Relaxed structures: Mg2HfZn3

In Mg2HfZn3, every Mg atom was replaced by Li, Cd or In. Each began in the structure of Mg2HfZn3, and the atoms and the lattice relaxed within its symmetry.

Mg2HfZn3 (P4/mmm), relaxed in mBEEF (VASP):
{"group": "P4/mmm", "cell": {"a": 3.103, "c": 10.704}, "sites": [["Hf", "1a", 0, 0, 0], ["Mg", "2g", 0, 0, 0.3373], ["Zn", "1d", 0.5, 0.5, 0.5], ["Zn", "2h", 0.5, 0.5, 0.174]]}

Mg2HfZn3 (P4/mmm), relaxed in r2SCAN+SOC (our DFT code):
{"group": "P4/mmm", "cell": {"a": 3.159, "c": 10.39}, "sites": [["Hf", "1a", 0, 0, 0], ["Mg", "2g", 0, 0, 0.3355], ["Zn", "1d", 0.5, 0.5, 0.5], ["Zn", "2h", 0.5, 0.5, 0.1712]]}

Mg2HfZn3 (P4/mmm), relaxed in HSE06 (our DFT code):
{"group": "P4/mmm", "cell": {"a": 3.202, "c": 10.465}, "sites": [["Hf", "1a", 0, 0, 0], ["Mg", "2g", 0, 0, 0.3328], ["Zn", "1d", 0.5, 0.5, 0.5], ["Zn", "2h", 0.5, 0.5, 0.1694]]}

Li2HfZn3 (P4/mmm), relaxed in PBEsol (our DFT code):
{"group": "P4/mmm", "cell": {"a": 3.006, "c": 10.007}, "sites": [["Hf", "1a", 0, 0, 0], ["Li", "2g", 0, 0, 0.3438], ["Zn", "1d", 0.5, 0.5, 0.5], ["Zn", "2h", 0.5, 0.5, 0.1906]]}

Li2HfZn3 (P4/mmm), relaxed in r2SCAN+SOC (our DFT code):
{"group": "P4/mmm", "cell": {"a": 3.043, "c": 9.973}, "sites": [["Hf", "1a", 0, 0, 0], ["Li", "2g", 0, 0, 0.3434], ["Zn", "1d", 0.5, 0.5, 0.5], ["Zn", "2h", 0.5, 0.5, 0.1904]]}

Li2HfZn3 (P4/mmm), relaxed in HSE06 (our DFT code):
{"group": "P4/mmm", "cell": {"a": 3.138, "c": 9.712}, "sites": [["Hf", "1a", 0, 0, 0], ["Li", "2g", 0, 0, 0.3428], ["Zn", "1d", 0.5, 0.5, 0.5], ["Zn", "2h", 0.5, 0.5, 0.1912]]}

Cd2HfZn3 (P4/mmm), relaxed in PBEsol (our DFT code):
{"group": "P4/mmm", "cell": {"a": 3.087, "c": 10.861}, "sites": [["Cd", "2g", 0, 0, 0.3334], ["Hf", "1a", 0, 0, 0], ["Zn", "1d", 0.5, 0.5, 0.5], ["Zn", "2h", 0.5, 0.5, 0.1681]]}

Cd2HfZn3 (P4/mmm), relaxed in mBEEF (VASP):
{"group": "P4/mmm", "cell": {"a": 3.102, "c": 11.112}, "sites": [["Cd", "2g", 0, 0, 0.3311], ["Hf", "1a", 0, 0, 0], ["Zn", "1d", 0.5, 0.5, 0.5], ["Zn", "2h", 0.5, 0.5, 0.1617]]}

Cd2HfZn3 (P4/mmm), relaxed in r2SCAN+SOC (our DFT code):
{"group": "P4/mmm", "cell": {"a": 3.109, "c": 10.936}, "sites": [["Cd", "2g", 0, 0, 0.3334], ["Hf", "1a", 0, 0, 0], ["Zn", "1d", 0.5, 0.5, 0.5], ["Zn", "2h", 0.5, 0.5, 0.1677]]}

Cd2HfZn3 (P4/mmm), relaxed in HSE06 (our DFT code):
{"group": "P4/mmm", "cell": {"a": 3.185, "c": 10.796}, "sites": [["Cd", "2g", 0, 0, 0.3302], ["Hf", "1a", 0, 0, 0], ["Zn", "1d", 0.5, 0.5, 0.5], ["Zn", "2h", 0.5, 0.5, 0.1655]]}

In2HfZn3 (P4/mmm), unstable to distortion according to a learned potential, relaxed in PBEsol (our DFT code):
{"group": "P4/mmm", "cell": {"a": 3.397, "c": 9.728}, "sites": [["Hf", "1a", 0, 0, 0], ["In", "2g", 0, 0, 0.3285], ["Zn", "1d", 0.5, 0.5, 0.5], ["Zn", "2h", 0.5, 0.5, 0.1585]]}

In2HfZn3 (P4/mmm), unstable to distortion according to a learned potential, relaxed in mBEEF (VASP):
{"group": "P4/mmm", "cell": {"a": 3.401, "c": 9.812}, "sites": [["Hf", "1a", 0, 0, 0], ["In", "2g", 0, 0, 0.3285], ["Zn", "1d", 0.5, 0.5, 0.5], ["Zn", "2h", 0.5, 0.5, 0.1587]]}

In2HfZn3 (P4/mmm), unstable to distortion according to a learned potential, relaxed in r2SCAN+SOC (our DFT code):
{"group": "P4/mmm", "cell": {"a": 3.418, "c": 9.765}, "sites": [["Hf", "1a", 0, 0, 0], ["In", "2g", 0, 0, 0.3288], ["Zn", "1d", 0.5, 0.5, 0.5], ["Zn", "2h", 0.5, 0.5, 0.1589]]}

In2HfZn3 (P4/mmm), unstable to distortion according to a learned potential, relaxed in HSE06 (our DFT code):
{"group": "P4/mmm", "cell": {"a": 3.445, "c": 9.92}, "sites": [["Hf", "1a", 0, 0, 0], ["In", "2g", 0, 0, 0.3287], ["Zn", "1d", 0.5, 0.5, 0.5], ["Zn", "2h", 0.5, 0.5, 0.1576]]}

Cd2HfZn3 (P4/mmm), held on the lattice of Mg2HfZn3, relaxed in r2SCAN (our DFT code):
{"group": "P4/mmm", "cell": {"a": 3.159, "c": 10.395}, "sites": [["Cd", "2g", 0, 0, 0.3335], ["Hf", "1a", 0, 0, 0], ["Zn", "1d", 0.5, 0.5, 0.5], ["Zn", "2h", 0.5, 0.5, 0.1695]]}

Cd2HfZn3 (P4/mmm), held on the lattice of Mg2HfZn3, relaxed in PBEsol (our DFT code):
{"group": "P4/mmm", "cell": {"a": 3.14, "c": 10.377}, "sites": [["Cd", "2g", 0, 0, 0.3334], ["Hf", "1a", 0, 0, 0], ["Zn", "1d", 0.5, 0.5, 0.5], ["Zn", "2h", 0.5, 0.5, 0.1697]]}

Cd2HfZn3 (P4/mmm), held on the lattice of Mg2HfZn3, relaxed in mBEEF (VASP):
{"group": "P4/mmm", "cell": {"a": 3.115, "c": 10.644}, "sites": [["Cd", "2g", 0, 0, 0.3334], ["Hf", "1a", 0, 0, 0], ["Zn", "1d", 0.5, 0.5, 0.5], ["Zn", "2h", 0.5, 0.5, 0.168]]}

Cd2HfZn3 (P4/mmm), held on the lattice of Mg2HfZn3, relaxed in r2SCAN+SOC (our DFT code):
{"group": "P4/mmm", "cell": {"a": 3.159, "c": 10.389}, "sites": [["Cd", "2g", 0, 0, 0.3334], ["Hf", "1a", 0, 0, 0], ["Zn", "1d", 0.5, 0.5, 0.5], ["Zn", "2h", 0.5, 0.5, 0.1693]]}

Cd2HfZn3 (P4/mmm), held on the lattice of Mg2HfZn3, relaxed in HSE06 (our DFT code):
{"group": "P4/mmm", "cell": {"a": 3.202, "c": 10.466}, "sites": [["Cd", "2g", 0, 0, 0.3314], ["Hf", "1a", 0, 0, 0], ["Zn", "1d", 0.5, 0.5, 0.5], ["Zn", "2h", 0.5, 0.5, 0.1679]]}
